Relaxed structures from a DFT study of interstitial Li in Y2O3 (Ia-3)

They can include metastable forms and reference structures, such as a clean host or a free molecule. Learned potentials proposed many of the starting structures, and made any amorphous part.

A periodic cell (LiO48Y32, charge +1), relaxed in r2SCAN:
81
Lattice="0 0 -10.6087 0 10.6087 0 10.6087 0 0" pbc="T T T"
Y 2.659 8.295 -10.606
O 3.818 1.381 -9.574
O 6.794 3.914 -9.571
O 1.482 6.692 -9.565
O 9.089 9.213 -9.558
O 9.67 1.367 -9.163
O 1.02 3.826 -9.233
O 6.328 6.79 -9.231
O 4.254 9.123 -9.23
O 6.677 1.064 -9.132
O 3.91 4.259 -9.12
O 9.207 6.318 -9.13
O 1.327 9.604 -9.066
Y 5.291 2.671 -8.309
Y 10.578 7.871 -8.319
Y 3.066 0.001 -7.959
Y 8.203 0 -7.959
Y 2.305 5.305 -7.958
Y 7.584 5.305 -7.958
Li 0.251 10.604 -7.949
Y 10.578 2.739 -7.597
Y 5.292 7.939 -7.607
O 1.327 1.005 -6.845
O 9.207 4.291 -6.787
O 3.91 6.351 -6.795
O 9.674 9.247 -6.753
O 6.678 9.546 -6.783
O 4.254 1.487 -6.685
O 6.328 3.818 -6.685
O 1.021 6.784 -6.682
O 9.09 1.396 -6.362
O 1.482 3.917 -6.35
O 6.794 6.694 -6.344
O 3.818 9.228 -6.342
Y 2.658 2.314 -5.309
Y 7.932 3.006 -5.301
Y 5.291 5.312 -5.299
Y 10.599 5.307 -5.286
Y 2.634 7.622 -5.305
Y 7.961 8.309 -5.309
Y 5.295 10.601 -5.287
Y 10.567 0.053 -5.195
O 6.786 1.375 -4.26
O 3.798 3.921 -4.267
O 9.107 6.691 -4.269
O 1.473 9.251 -4.253
O 1.058 1.526 -3.924
O 9.552 3.808 -3.924
O 4.242 6.802 -3.927
O 6.359 9.1 -3.936
O 3.925 1.044 -3.812
O 6.666 4.266 -3.809
O 1.368 6.35 -3.811
O 9.214 9.562 -3.803
Y 5.296 2.661 -2.993
Y 10.606 7.939 -2.999
Y 2.322 0.001 -2.653
Y 7.585 0.001 -2.653
Y 2.988 5.305 -2.653
Y 8.287 5.303 -2.654
Y 10.604 2.669 -2.305
Y 5.294 7.949 -2.312
O 9.214 1.045 -1.501
O 1.368 4.259 -1.496
O 6.666 6.344 -1.498
O 3.924 9.567 -1.493
O 6.358 1.508 -1.371
O 4.241 3.807 -1.379
O 9.55 6.801 -1.383
O 1.057 9.086 -1.38
O 1.474 1.36 -1.053
O 9.108 3.919 -1.037
O 3.799 6.687 -1.038
O 6.787 9.233 -1.048
Y 10.567 10.559 -0.105
Y 5.297 0.006 -0.019
Y 7.96 2.3 0.001
Y 2.633 2.987 -0.001
Y 5.292 5.297 -0.008
Y 10.6 5.303 -0.021
Y 7.931 7.603 -0.005

A periodic cell (LiO48Y32, charge -1), relaxed in r2SCAN:
81
Lattice="0 0 -10.6087 0 10.6087 0 10.6087 0 0" pbc="T T T"
Y 2.651 8.278 -10.593
Y 8.078 2.397 -10.453
Y 10.487 5.193 -10.517
O 6.62 3.889 -9.705
O 3.82 1.366 -9.579
O 9.077 9.209 -9.574
O 1.468 6.678 -9.542
O 1.123 3.804 -9.217
O 6.322 6.764 -9.248
O 4.275 9.098 -9.231
O 6.699 1.039 -9.137
O 9.812 1.214 -9.11
O 3.898 4.268 -9.116
O 9.186 6.418 -9.106
O 1.351 9.586 -9.071
Y 5.292 2.665 -8.34
Y 10.582 7.887 -8.308
Y 7.664 5.145 -8.083
Li 0.313 0.067 -7.992
Y 2.304 5.297 -7.951
Y 3.09 10.59 -7.954
Y 8.233 0.011 -7.95
Y 10.408 2.856 -7.695
Y 5.338 7.904 -7.608
O 1.38 0.943 -6.814
O 3.915 6.353 -6.799
O 6.692 9.552 -6.784
O 4.268 1.48 -6.696
O 6.309 3.811 -6.712
O 1.03 6.805 -6.662
O 9.67 9.249 -6.74
O 9.17 4.415 -6.617
O 9.102 1.421 -6.335
O 1.453 3.932 -6.35
O 6.798 6.702 -6.311
O 3.847 9.215 -6.335
Y 2.627 2.313 -5.353
Y 5.311 0.002 -5.293
Y 7.932 3.033 -5.304
Y 0.009 5.307 -5.254
Y 5.31 5.316 -5.328
Y 2.642 7.63 -5.303
Y 7.97 8.303 -5.31
Y 10.578 0.071 -5.215
O 6.786 1.387 -4.266
O 3.779 3.926 -4.289
O 9.123 6.714 -4.242
O 1.481 9.25 -4.25
O 1.063 1.528 -3.922
O 9.559 3.807 -3.91
O 4.245 6.802 -3.934
O 6.362 9.115 -3.933
O 3.919 1.041 -3.832
O 6.655 4.272 -3.818
O 1.38 6.377 -3.786
O 9.224 9.581 -3.785
Y 5.29 2.662 -2.993
Y 10.599 7.937 -2.972
Y 2.33 0.001 -2.656
Y 2.963 5.294 -2.654
Y 8.275 5.314 -2.658
Y 7.586 0.039 -2.628
Y 10.595 2.665 -2.309
Y 5.29 7.957 -2.325
O 9.219 1.052 -1.472
O 1.344 4.239 -1.483
O 6.64 6.353 -1.516
O 3.926 9.567 -1.493
O 6.306 1.494 -1.399
O 4.209 3.815 -1.402
O 9.526 6.791 -1.364
O 1.079 9.068 -1.384
O 1.479 1.342 -1.057
O 9.073 3.912 -1.137
O 3.766 6.7 -1.07
O 6.788 9.233 -1.06
Y 10.558 10.525 -0.117
Y 5.325 0.025 -0.032
Y 2.63 2.978 -0.002
Y 5.246 5.311 -0.018
Y 7.921 7.606 -0.001

A periodic cell (LiO48Y32, atomic moments summing to 0.6 μB), relaxed in r2SCAN:
81
Lattice="0 0 -10.6087 0 10.6087 0 10.6087 0 0" pbc="T T T"
Y 10.527 5.229 -10.555
Y 2.657 8.29 -10.599
Y 8.038 2.364 -10.502
O 3.816 1.373 -9.579
O 6.67 3.908 -9.644
O 1.47 6.683 -9.56
O 9.085 9.2 -9.57
O 1.088 3.812 -9.226
O 6.326 6.769 -9.237
O 4.27 9.112 -9.227
O 6.696 1.061 -9.116
O 9.766 1.246 -9.135
O 3.896 4.268 -9.12
O 9.198 6.377 -9.111
O 1.343 9.594 -9.073
Y 5.279 2.669 -8.327
Y 10.584 7.883 -8.311
Li 0.289 0.069 -8.009
Y 7.633 5.206 -8.031
Y 2.299 5.302 -7.955
Y 3.077 10.602 -7.954
Y 8.224 10.597 -7.955
Y 10.461 2.817 -7.666
Y 5.317 7.916 -7.608
O 1.339 0.997 -6.847
O 3.915 6.347 -6.797
O 6.681 9.543 -6.784
O 4.256 1.483 -6.688
O 6.326 3.799 -6.701
O 9.188 4.365 -6.661
O 1.027 6.797 -6.67
O 9.665 9.237 -6.741
O 9.08 1.411 -6.356
O 1.453 3.921 -6.357
O 6.812 6.677 -6.35
O 3.831 9.22 -6.338
Y 2.634 2.314 -5.335
Y 7.934 3.019 -5.289
Y 0.005 5.309 -5.26
Y 5.304 5.308 -5.317
Y 2.639 7.623 -5.302
Y 7.964 8.302 -5.314
Y 5.302 10.607 -5.29
Y 10.57 0.066 -5.219
O 6.785 1.378 -4.256
O 3.789 3.922 -4.282
O 9.114 6.705 -4.254
O 1.474 9.252 -4.262
O 1.055 1.526 -3.926
O 9.558 3.81 -3.908
O 4.252 6.8 -3.934
O 6.361 9.106 -3.934
O 3.923 1.045 -3.82
O 6.66 4.272 -3.812
O 1.381 6.366 -3.792
O 9.218 9.576 -3.795
Y 5.298 2.662 -2.988
Y 10.603 7.938 -2.989
Y 2.326 -0.001 -2.66
Y 2.98 5.299 -2.654
Y 8.282 5.312 -2.655
Y 7.587 0.025 -2.635
Y 10.601 2.668 -2.304
Y 5.292 7.955 -2.316
O 9.214 1.054 -1.478
O 1.353 4.256 -1.486
O 6.652 6.35 -1.509
O 3.931 9.578 -1.49
O 6.356 1.523 -1.36
O 4.223 3.808 -1.393
O 9.544 6.79 -1.368
O 1.076 9.068 -1.391
O 1.479 1.347 -1.059
O 9.084 3.917 -1.098
O 3.777 6.7 -1.058
O 6.79 9.236 -1.05
Y 10.565 10.529 -0.123
Y 5.319 0.023 -0.019
Y 2.63 2.983 -0.004
Y 5.259 5.307 -0.019
Y 7.925 7.598 -0.002

A periodic cell (LiO48Y32, charge +1), relaxed in r2SCAN:
81
Lattice="0 0 -10.6087 0 10.6087 0 10.6087 0 0" pbc="T T T"
Y 7.942 2.301 -10.6
Y 2.606 3.001 -10.604
Y 5.264 5.321 -10.605
Y 10.594 5.312 -10.606
Y 2.612 8.295 -10.606
Y 5.28 10.591 -10.605
Y 10.57 10.598 -10.604
O 3.788 1.382 -9.564
O 6.762 3.924 -9.571
O 1.47 6.681 -9.55
O 9.078 9.228 -9.555
O 9.534 1.487 -9.222
O 1.015 3.813 -9.222
O 6.316 6.798 -9.239
O 4.228 9.12 -9.233
O 6.653 1.035 -9.122
O 3.889 4.268 -9.125
O 9.197 6.338 -9.113
O 1.349 9.571 -9.109
Y 5.274 2.654 -8.371
Y 10.578 7.954 -8.302
Y 2.957 0.007 -7.963
Y 7.587 5.299 -7.977
Y 2.288 5.299 -7.938
Y 8.262 10.607 -7.946
Y 10.572 2.652 -7.62
Y 5.274 7.962 -7.637
O 1.346 1.043 -6.791
O 9.186 4.259 -6.796
O 3.918 6.357 -6.785
O 6.631 9.569 -6.783
O 1.016 6.801 -6.683
O 9.533 9.112 -6.681
O 4.25 1.545 -6.636
O 6.282 3.77 -6.639
O 6.804 6.693 -6.377
O 3.753 9.229 -6.365
O 9.095 1.374 -6.33
O 1.439 3.923 -6.325
Li 5.208 2.722 -5.532
Y 2.52 2.282 -5.28
Y 8.006 3.007 -5.281
Y 10.571 5.327 -5.31
Y 5.342 5.429 -5.271
Y 2.608 7.611 -5.309
Y 7.94 8.305 -5.307
Y 5.219 10.518 -5.27
Y 10.572 10.584 -5.303
O 3.941 3.842 -4.415
O 6.659 1.435 -4.347
O 9.079 6.685 -4.255
O 1.464 9.225 -4.256
O 0.979 1.475 -3.908
O 9.57 3.822 -3.911
O 4.229 6.806 -3.918
O 6.316 9.106 -3.92
O 3.878 1.064 -3.793
O 6.672 4.246 -3.794
O 1.357 6.333 -3.816
O 9.191 9.569 -3.809
Y 10.58 7.952 -2.988
Y 5.284 2.646 -2.9
Y 7.574 0.002 -2.662
Y 2.982 5.292 -2.677
Y 8.28 5.305 -2.634
Y 2.269 10.601 -2.632
Y 10.575 2.647 -2.284
Y 5.274 7.957 -2.288
O 9.187 1.036 -1.494
O 1.362 4.265 -1.507
O 6.649 6.345 -1.493
O 3.897 9.565 -1.49
O 6.333 1.478 -1.372
O 4.215 3.823 -1.385
O 9.542 6.797 -1.372
O 1.008 9.11 -1.371
O 3.762 6.671 -1.062
O 6.779 9.234 -1.058
O 1.455 1.378 -1.029
O 9.096 3.923 -1.027
Y 7.935 7.615 -0.002

A periodic cell (LiO48Y32, atomic moments summing to 0.6 μB), relaxed in r2SCAN:
81
Lattice="0 0 -10.6087 0 10.6087 0 10.6087 0 0" pbc="T T T"
Y 5.326 0.005 -10.593
Li 2.559 5.573 -10.604
Y 7.936 7.628 -10.603
Y 2.64 8.366 -10.6
Y 8 2.329 -10.523
Y 10.384 5.159 -10.455
O 6.669 3.889 -9.6
O 1.514 6.622 -9.58
O 9.1 9.219 -9.571
O 3.809 1.36 -9.548
O 6.333 6.758 -9.258
O 9.592 1.376 -9.214
O 1.111 3.775 -9.205
O 3.834 4.369 -9.24
O 4.266 9.111 -9.223
O 6.668 1.052 -9.072
O 9.193 6.434 -9.06
O 1.377 9.55 -9.127
Y 5.263 2.658 -8.315
Y 10.606 7.957 -8.297
Y 7.636 5.217 -8.002
Y 2.285 5.268 -7.862
Y 2.979 10.593 -7.935
Y 8.292 10.583 -7.946
Y 10.51 2.689 -7.65
Y 5.308 7.912 -7.622
O 1.349 1.021 -6.803
O 3.918 6.318 -6.775
O 6.668 9.531 -6.797
O 4.238 1.48 -6.691
O 6.324 3.778 -6.695
O 9.193 4.287 -6.691
O 1.038 6.791 -6.68
O 9.562 9.103 -6.676
O 9.079 1.372 -6.341
O 1.447 3.909 -6.316
O 6.798 6.657 -6.347
O 3.805 9.207 -6.343
Y 10.582 0.001 -5.303
Y 2.614 2.276 -5.322
Y 7.943 2.989 -5.287
Y 5.323 5.29 -5.313
Y 10.574 5.303 -5.284
Y 2.638 7.609 -5.297
Y 7.945 8.282 -5.302
Y 5.3 10.595 -5.316
O 6.78 1.358 -4.257
O 3.798 3.897 -4.303
O 1.468 9.213 -4.263
O 9.104 6.685 -4.241
O 1.021 1.49 -3.914
O 9.565 3.806 -3.909
O 4.245 6.777 -3.912
O 6.323 9.102 -3.917
O 3.905 1.016 -3.821
O 6.663 4.244 -3.805
O 1.363 6.336 -3.808
O 9.214 9.552 -3.791
Y 5.293 2.621 -2.999
Y 10.587 7.928 -2.962
Y 2.977 5.257 -2.738
Y 8.281 5.306 -2.662
Y 2.283 10.593 -2.672
Y 7.606 0.009 -2.636
Y 10.597 2.667 -2.295
Y 5.28 7.965 -2.316
O 9.229 1.052 -1.487
O 6.647 6.367 -1.532
O 3.909 9.564 -1.479
O 6.334 1.496 -1.361
O 4.214 3.781 -1.411
O 1.387 4.335 -1.368
O 1.035 9.104 -1.383
O 9.522 6.761 -1.338
O 1.472 1.353 -1.062
O 9.055 3.897 -1.118
O 3.703 6.62 -1.008
O 6.777 9.232 -1.042
Y 5.358 5.264 -0.062
Y 2.634 2.895 -0.004
Y 10.576 10.58 -0.011

A periodic cell (LiO48Y32, charge -1), relaxed in r2SCAN:
81
Lattice="0 0 -10.6087 0 10.6087 0 10.6087 0 0" pbc="T T T"
Li 2.631 0.223 -10.601
Y 7.95 2.372 -10.604
Y 2.656 3.074 -10.6
Y 5.356 5.306 -10.591
Y 7.948 7.612 -10.592
Y 5.386 10.572 -10.518
O 3.748 1.34 -9.588
O 6.816 3.937 -9.519
O 1.503 6.716 -9.454
O 9.09 9.257 -9.537
O 1.448 9.69 -9.276
O 9.524 1.525 -9.225
O 1.05 3.853 -9.236
O 6.376 6.794 -9.194
O 6.682 1.082 -9.065
O 3.939 4.262 -9.089
O 9.259 6.4 -9.098
O 4.339 9.154 -9.144
Y 5.299 2.67 -8.271
Y 0.017 7.989 -8.298
Y 8.287 0.018 -7.914
Y 2.306 5.314 -7.928
Y 7.638 5.323 -7.935
Y 3.017 10.554 -7.879
Y 0.009 2.65 -7.633
Y 5.312 7.947 -7.584
O 1.368 1.02 -6.784
O 9.219 4.226 -6.819
O 3.932 6.333 -6.766
O 6.694 9.566 -6.758
O 4.252 1.482 -6.68
O 6.338 3.81 -6.668
O 1.027 6.819 -6.695
O 9.562 9.121 -6.677
O 1.481 3.905 -6.369
O 9.108 1.383 -6.337
O 6.819 6.673 -6.307
O 3.825 9.212 -6.291
Y 2.645 2.33 -5.288
Y 7.947 2.993 -5.294
Y 5.289 5.294 -5.255
Y 10.585 5.298 -5.346
Y 2.665 7.574 -5.269
Y 7.978 8.299 -5.251
Y 5.309 10.603 -5.273
Y 10.57 10.594 -5.275
O 3.801 3.923 -4.256
O 9.14 6.668 -4.255
O 1.453 9.196 -4.313
O 6.781 1.387 -4.244
O 1.404 6.213 -3.981
O 1.034 1.488 -3.917
O 9.558 3.799 -3.934
O 4.3 6.789 -3.876
O 6.337 9.127 -3.89
O 3.914 1.038 -3.809
O 6.677 4.244 -3.788
O 9.217 9.581 -3.785
Y 5.263 2.672 -2.966
Y 0.15 7.823 -2.92
Y 8.291 5.318 -2.652
Y 2.264 10.571 -2.739
Y 7.61 0.015 -2.65
Y 2.921 5.465 -2.534
Y 10.607 2.667 -2.312
Y 5.272 7.993 -2.258
O 9.196 1.107 -1.501
O 1.391 4.171 -1.506
O 6.683 6.365 -1.497
O 4.267 3.86 -1.354
O 9.466 6.829 -1.379
O 0.9 9.3 -1.428
O 6.342 1.512 -1.342
O 3.806 9.714 -1.314
O 9.128 3.963 -1.052
O 1.54 1.359 -0.974
O 6.793 9.244 -1.026
O 3.985 6.722 -0.922
Y 2.468 8.127 -0.217
Y 0.086 5.417 -0.092
Y 10.479 0.025 -0.026

A periodic cell (LiO96Y64, charge +1), relaxed in r2SCAN:
161
Lattice="-10.6087 -10.6087 0 -10.6087 0 -10.6087 0 -10.6087 -10.6087" pbc="T T T"
O -12.118 -12.004 -20.16
O -14.879 -14.433 -19.839
O -17.302 -16.963 -19.729
Y -13.614 -15.929 -18.566
Y -13.012 -10.608 -18.566
Li -10.35 -10.614 -18.56
Y -15.918 -13.275 -18.224
Y -10.633 -7.867 -18.205
O -9.277 -9.607 -17.455
O -17.285 -14.876 -17.407
O -11.537 -11.971 -17.362
O -14.531 -11.675 -17.393
O -16.964 -19.726 -17.297
O -14.872 -17.411 -17.294
O -19.731 -17.303 -16.958
O -14.403 -14.531 -16.957
O -12.119 -9.214 -16.971
Y -13.257 -18.221 -15.915
Y -15.903 -15.911 -15.91
Y -18.562 -13.609 -15.912
Y -13.246 -12.914 -15.918
Y -15.921 -10.618 -15.903
Y -7.938 -8.291 -15.913
Y -10.607 -5.294 -15.899
Y -10.646 -10.554 -15.799
O -14.416 -19.837 -14.868
O -17.405 -17.293 -14.879
O -12.097 -14.528 -14.88
O -9.127 -11.963 -14.863
O -14.42 -9.236 -14.873
O -11.651 -17.408 -14.531
O -16.953 -14.423 -14.532
O -14.85 -12.124 -14.545
O -9.544 -9.082 -14.533
O -11.655 -6.802 -14.537
O -14.53 -16.953 -14.42
O -19.837 -14.875 -14.418
O -9.229 -14.865 -14.419
O -11.996 -11.66 -14.422
O -6.677 -9.56 -14.42
Y -15.905 -18.558 -13.606
Y -10.6 -13.268 -13.6
Y -18.216 -15.913 -13.261
Y -12.912 -15.913 -13.261
Y -13.615 -10.608 -13.255
Y -3.006 -10.61 -13.267
Y -12.925 -5.304 -13.261
Y -8.286 -10.603 -13.248
Y -10.6 -18.559 -12.922
Y -15.906 -13.269 -12.916
Y -5.308 -13.263 -12.919
Y -10.608 -7.946 -12.909
O -11.996 -20.167 -12.101
O -9.229 -16.962 -12.103
O -14.53 -14.874 -12.103
O -17.286 -11.658 -12.102
O -6.677 -11.645 -12.102
O -11.982 -9.571 -12.115
O -9.228 -6.343 -12.104
O -11.651 -14.418 -11.991
O -20.154 -12.135 -11.989
O -9.559 -12.102 -11.987
O -14.869 -9.12 -11.99
O -4.241 -9.095 -11.978
O -6.344 -6.795 -11.99
O -11.655 -3.807 -11.986
O -6.8 -14.534 -11.652
O -14.416 -11.99 -11.654
O -9.112 -9.226 -11.652
O -12.1 -6.683 -11.654
O -12.097 -17.298 -11.643
O -17.405 -14.533 -11.643
O -3.811 -11.981 -11.649
Y -7.968 -18.233 -10.609
Y -15.903 -15.915 -10.612
Y -10.605 -15.9 -10.616
Y -13.258 -13.606 -10.607
Y -18.547 -12.927 -10.609
Y -7.953 -12.914 -10.605
Y -15.902 -10.61 -10.62
Y -10.603 -10.61 -10.608
Y -5.312 -10.6 -10.619
Y -13.259 -8.303 -10.613
Y -2.637 -8.303 -10.605
Y -7.953 -7.608 -10.61
Y -10.607 -5.316 -10.623
Y -13.28 -3.007 -10.613
O -9.109 -14.532 -9.563
O -12.098 -11.987 -9.566
O -17.393 -9.233 -9.575
O -6.794 -9.224 -9.565
O -14.426 -6.691 -9.572
O -3.794 -6.686 -9.565
O -9.123 -3.915 -9.564
O -9.583 -17.394 -9.231
O -14.872 -14.415 -9.229
O -16.964 -12.1 -9.225
O -6.334 -12.096 -9.232
O -0.932 -9.244 -9.162
O -11.65 -9.114 -9.236
O -9.561 -6.794 -9.233
O -11.984 -14.869 -9.116
O -9.225 -11.651 -9.114
O -14.533 -9.569 -9.118
O -3.923 -9.543 -9.129
O -6.676 -6.341 -9.115
O -12 -4.293 -9.128
O -9.277 -1.003 -9.066
Y -10.605 -13.258 -8.297
Y -15.909 -7.951 -8.311
Y -5.309 -7.943 -8.299
Y -10.633 -2.744 -8.317
Y -8.295 -15.907 -7.958
Y -18.141 -10.608 -7.957
Y -12.914 -10.609 -7.957
Y -7.606 -10.608 -7.957
Y -8.295 -5.311 -7.955
Y -3.005 -5.288 -7.956
Y -10.605 -7.959 -7.616
Y -5.301 -2.657 -7.603
O -14.533 -11.648 -6.795
O -9.225 -9.566 -6.799
O -11.984 -6.348 -6.798
O -1.391 -6.316 -6.787
O -6.694 -4.253 -6.793
O -9.561 -14.424 -6.68
O -11.651 -12.103 -6.678
O -6.333 -9.121 -6.682
O -4.27 -6.784 -6.683
O -9.583 -3.823 -6.683
O -9.108 -6.685 -6.35
O -6.794 -11.994 -6.348
O -12.098 -9.23 -6.347
O -3.818 -3.917 -6.342
O -6.785 -1.375 -6.339
Y -13.259 -12.914 -5.301
Y -10.603 -10.608 -5.305
Y -7.952 -8.304 -5.308
Y -2.672 -7.601 -5.3
Y -10.604 -5.317 -5.297
Y -5.315 -5.296 -5.298
Y -7.968 -2.984 -5.305
Y -5.293 0.001 -5.294
O -9.112 -11.991 -4.262
O -6.8 -6.684 -4.261
O -1.491 -3.927 -4.26
O -9.559 -9.116 -3.926
O -6.358 -3.8 -3.928
O -4.26 -1.489 -3.923
O -11.982 -11.647 -3.799
O -6.676 -9.572 -3.811
O -3.933 -6.345 -3.809
Y -10.608 -13.272 -3.005
Y -5.307 -7.954 -2.994
Y -8.287 -10.615 -2.665
Y -7.611 -5.304 -2.652
O -3.933 -4.264 -1.496
O -6.358 -6.809 -1.377
O -9.127 -9.254 -1.05
Y -10.645 -10.663 -0.112
Y -5.314 -5.313 -0.007

A periodic cell (LiO96Y64, charge -1), relaxed in r2SCAN:
161
Lattice="-10.6087 -10.6087 0 -10.6087 0 -10.6087 0 -10.6087 -10.6087" pbc="T T T"
O -12.119 -12.049 -20.173
O -14.873 -14.441 -19.837
O -17.256 -16.965 -19.72
Y -13.61 -15.936 -18.569
Y -12.978 -10.602 -18.564
Li -10.281 -10.547 -18.604
Y -15.91 -13.274 -18.226
O -17.271 -14.873 -17.409
O -11.544 -11.991 -17.354
O -14.521 -11.679 -17.395
O -9.218 -9.676 -17.419
O -16.936 -19.735 -17.298
O -14.864 -17.414 -17.299
O -19.75 -17.294 -16.959
O -14.391 -14.535 -16.959
O -12.106 -9.203 -16.947
Y -7.971 -8.306 -15.953
Y -13.257 -18.229 -15.918
Y -15.904 -15.921 -15.916
Y -18.556 -13.606 -15.919
Y -13.23 -12.909 -15.923
Y -15.903 -10.609 -15.92
Y -10.585 -5.305 -15.868
Y -10.621 -10.55 -15.827
O -14.408 -19.843 -14.873
O -17.41 -17.3 -14.903
O -12.084 -14.53 -14.895
O -14.419 -9.239 -14.865
O -9.115 -11.984 -14.849
O -11.642 -17.419 -14.57
O -14.846 -12.119 -14.554
O -16.941 -14.427 -14.547
O -9.54 -9.091 -14.522
O -11.648 -6.807 -14.488
O -14.535 -16.963 -14.437
O -9.23 -14.88 -14.421
O -19.817 -14.848 -14.396
O -11.984 -11.669 -14.415
O -6.677 -9.571 -14.433
Y -15.905 -18.573 -13.596
Y -10.601 -13.291 -13.577
Y -18.216 -15.922 -13.278
Y -12.922 -15.913 -13.274
Y -13.603 -10.614 -13.263
Y -8.278 -10.613 -13.251
Y -12.914 -5.309 -13.259
Y -3 -10.588 -13.237
Y -10.604 -18.568 -12.935
Y -15.903 -13.268 -12.932
Y -5.304 -13.273 -12.921
Y -10.602 -7.956 -12.902
O -11.984 -20.17 -12.078
O -9.238 -16.999 -12.091
O -14.551 -14.867 -12.124
O -17.273 -11.652 -12.104
O -6.677 -11.67 -12.104
O -11.98 -9.575 -12.111
O -9.231 -6.347 -12.107
O -11.673 -14.446 -11.984
O -20.125 -12.157 -12.001
O -9.559 -12.11 -11.981
O -14.862 -9.12 -11.992
O -4.269 -9.114 -11.991
O -6.377 -6.796 -12.011
O -11.648 -3.812 -11.978
O -12.127 -17.317 -11.765
O -6.796 -14.551 -11.65
O -17.432 -14.52 -11.682
O -14.412 -11.987 -11.668
O -3.807 -11.999 -11.653
O -9.109 -9.239 -11.649
O -12.099 -6.689 -11.639
Y -7.957 -18.252 -10.611
Y -13.255 -13.606 -10.61
Y -18.541 -12.927 -10.605
Y -7.963 -12.947 -10.599
Y -15.891 -10.62 -10.619
Y -10.599 -10.62 -10.606
Y -5.286 -10.589 -10.634
Y -13.25 -8.314 -10.61
Y -7.953 -7.617 -10.616
Y -15.917 -5.322 -10.615
Y -10.603 -5.319 -10.623
Y -5.332 -5.295 -10.623
Y -13.277 -3.02 -10.614
Y -10.714 -16.029 -10.502
Y -2.526 -8.208 -10.466
O -3.975 -6.721 -9.685
O -12.102 -11.964 -9.574
O -17.371 -9.249 -9.575
O -6.799 -9.24 -9.573
O -14.409 -6.698 -9.577
O -9.115 -3.93 -9.568
O -9.122 -14.553 -9.54
O -14.868 -14.447 -9.255
O -9.451 -17.427 -9.214
O -16.929 -12.125 -9.232
O -6.335 -12.112 -9.235
O -11.641 -9.115 -9.235
O -9.573 -6.804 -9.237
O -11.999 -14.771 -9.1
O -9.22 -11.654 -9.121
O -14.519 -9.577 -9.12
O -3.904 -9.571 -9.13
O -0.788 -9.41 -9.108
O -6.722 -6.347 -9.124
O -11.993 -4.306 -9.123
O -9.245 -1.037 -9.07
Y -10.598 -13.267 -8.292
Y -15.896 -7.962 -8.312
Y -5.309 -7.955 -8.328
Y -10.624 -2.733 -8.319
Y -2.917 -5.449 -8.076
Y -8.282 -15.922 -7.958
Y -12.905 -10.618 -7.954
Y -7.601 -10.622 -7.965
Y -8.299 -5.318 -7.954
Y -18.117 -10.631 -7.946
Y -0.188 -7.756 -7.706
Y -10.604 -7.966 -7.616
Y -5.252 -2.705 -7.607
O -14.52 -11.658 -6.799
O -9.223 -9.575 -6.807
O -11.982 -6.353 -6.809
O -6.689 -4.268 -6.799
O -9.547 -14.421 -6.663
O -11.643 -12.102 -6.673
O -6.343 -9.134 -6.69
O -4.281 -6.81 -6.705
O -9.577 -3.825 -6.682
O -1.424 -6.217 -6.613
O -9.107 -6.695 -6.353
O -6.781 -11.995 -6.348
O -12.094 -9.233 -6.35
O -3.801 -3.934 -6.333
O -6.753 -1.402 -6.336
Y -13.253 -12.939 -5.305
Y -10.604 -10.615 -5.304
Y -7.945 -8.31 -5.313
Y -2.66 -7.59 -5.302
Y -10.602 -5.322 -5.302
Y -5.284 -5.301 -5.326
Y -7.955 -2.995 -5.303
Y -5.282 -0.012 -5.291
O -9.105 -11.988 -4.27
O -6.798 -6.691 -4.261
O -1.481 -3.918 -4.226
O -9.549 -9.124 -3.938
O -6.357 -3.817 -3.926
O -4.249 -1.497 -3.919
O -11.974 -11.638 -3.792
O -6.67 -9.58 -3.819
O -3.93 -6.349 -3.805
Y -10.604 -13.268 -3.002
Y -5.305 -7.957 -3.002
Y -8.279 -10.619 -2.665
Y -7.629 -5.323 -2.64
O -3.93 -4.277 -1.498
O -6.343 -6.812 -1.381
O -9.114 -9.276 -1.062
Y -0.039 -0.087 -0.122

A periodic cell (LiO48Y32, charge +1), relaxed in HSE06:
81
Lattice="0 0 -10.6087 0 10.6087 0 10.6087 0 0" pbc="T T T"
Y 7.957 2.296 -10.606
Y 2.632 2.99 -10.607
O 3.821 1.383 -9.571
O 6.793 3.914 -9.572
O 1.48 6.696 -9.563
O 9.093 9.211 -9.556
O 9.673 1.364 -9.16
O 1.018 3.829 -9.229
O 6.327 6.788 -9.229
O 4.255 9.123 -9.227
O 6.68 1.06 -9.133
O 3.908 4.258 -9.123
O 9.204 6.318 -9.131
O 1.328 9.607 -9.066
Y 5.295 2.672 -8.314
Y 10.578 7.869 -8.324
Y 3.076 -0.001 -7.957
Y 8.21 0.002 -7.957
Y 2.303 5.304 -7.957
Y 7.578 5.304 -7.957
Li 0.254 10.604 -7.95
Y 10.576 2.738 -7.592
Y 5.294 7.938 -7.6
O 1.329 1.002 -6.847
O 9.206 4.291 -6.783
O 3.908 6.351 -6.793
O 9.676 9.247 -6.758
O 6.682 9.549 -6.784
O 4.254 1.486 -6.688
O 6.325 3.823 -6.686
O 1.017 6.779 -6.686
O 9.094 1.399 -6.358
O 1.479 3.912 -6.353
O 6.795 6.697 -6.344
O 3.823 9.227 -6.342
Y 2.658 2.311 -5.307
Y 7.928 3.009 -5.304
Y 5.292 5.316 -5.297
Y 10.602 5.303 -5.285
Y 2.631 7.62 -5.31
Y 7.957 8.314 -5.306
Y 5.298 10.604 -5.287
Y 10.566 0.049 -5.199
O 6.785 1.379 -4.257
O 3.802 3.922 -4.269
O 9.113 6.694 -4.27
O 1.471 9.247 -4.251
O 1.057 1.518 -3.924
O 9.547 3.813 -3.921
O 4.237 6.802 -3.926
O 6.357 9.105 -3.933
O 3.924 1.043 -3.816
O 6.668 4.265 -3.812
O 1.37 6.353 -3.814
O 9.213 9.562 -3.808
Y 5.294 2.662 -2.997
Y 10.604 7.941 -2.999
Y 2.322 0.001 -2.651
Y 2.99 5.304 -2.654
Y 8.285 5.307 -2.654
Y 7.581 10.607 -2.652
Y -0.001 2.67 -2.307
Y 5.298 7.946 -2.311
O 9.212 1.049 -1.5
O 1.37 4.259 -1.491
O 6.667 6.343 -1.492
O 3.924 9.563 -1.49
O 6.358 1.506 -1.374
O 4.238 3.809 -1.381
O 9.549 6.795 -1.385
O 1.057 9.09 -1.381
O 1.47 1.363 -1.053
O 9.111 3.915 -1.039
O 3.8 6.689 -1.04
O 6.782 9.231 -1.047
Y 10.565 10.559 -0.106
Y 5.296 0.008 -0.02
Y 5.29 5.295 -0.008
Y 10.6 5.304 -0.019
Y 7.93 7.601 -0.006
Y 2.659 8.298 0.001
